ZnZr3N (Pmmm)

This crystal was derived from MgZr3N (Pmmm) by replacing Mg by Zn.

How was it computed?
We optimised the atoms and lattice with plane-wave r2SCAN in our DFT code, keeping the symmetry. For comparison we relaxed it with the hybrid HSE06 (our DFT code).

Computing times, on virtual CPUs of a shared Intel Xeon server
Method | k-points | One run
r2SCAN (our DFT code) | 11×8×6 | 86 s on 1 CPU
r2SCAN+rVV10 (our DFT code) | 11×8×6 | 49 s on 1 CPU
HSE06 (our DFT code) | 9×7×5 | 1.9 min on 2 CPUs
One run is the wall time to compute the 5-atom cell from scratch, at fixed geometry with those k-points, plus any analysis of its bands, orbitals and charges, which differs between methods.

The plasma energy is the unscreened one, from the bands' slopes on the Fermi surface, which was sampled on a fine grid of its own, and not on the k-mesh. It is not the plasmon's energy, which is shifted by transitions between bands. Among metals that have been measured, Drude fits to optical data mostly come within 10% of such values for simple and noble metals. They are up to about 40% lower for transition metals and their compounds, and lower still for strongly correlated ones. The mean over directions is a root mean square. The product ρλ of resistivity and mean free path follows from the Fermi surface alone, which was sampled on a fine grid of its own, and not on the k-mesh. It assumes one mean free path λ for all electrons, and gives neither ρ nor λ by itself. The smaller it is, the less resistivity a thin film's or wire's surfaces add. As a guide to real films it is rough: among metals that have been measured, fits to resistivity against thickness match it for some, and are larger for most, at times tenfold. The mean over directions is a harmonic one. HSE06 tends to make a metal's bands too wide and its moments too large, so a GGA is often nearer to measurement.

Where are the atoms?
data_ZnZr3N
_symmetry_space_group_name_H-M 'Pmmm'
_symmetry_Int_Tables_number 47
_cell_length_a 3.286
_cell_length_b 4.339
_cell_length_c 6.208
_cell_angle_alpha 90
_cell_angle_beta 90
_cell_angle_gamma 90
loop_
_atom_site_label
_atom_site_fract_x
_atom_site_fract_y
_atom_site_fract_z
N1 0 0.5 0.5
Zn1 0 0 0
Zr1 0 0 0.5
Zr2 0.5 0.5 0.2513

What does the calculation predict?
Method | Formation energy (eV/atom) | Volume per atom (Å³) | Drude plasma energy (mean over directions), in eV | Resistivity times mean free path, ρλ (mean over directions), in 10⁻¹⁶ Ω m²
r2SCAN | −0.857 | 17.70 | 3.44 | 17.0
HSE06 | −0.834 | 17.70 | n/a | n/a

It has no band gap in r2SCAN, and the states at the Fermi level are mainly Zr d. It has none in HSE06 either. GAM in the program VASP disagrees on the formation energy, giving −0.484 eV/atom.

What is known of its stability?
At 0 K, PBEsol in our DFT code finds an imaginary vibration in a supercell of 600 atoms, which may only come from too few k-points, though PBEsol in the program VASP finds no imaginary vibration at the zone centre.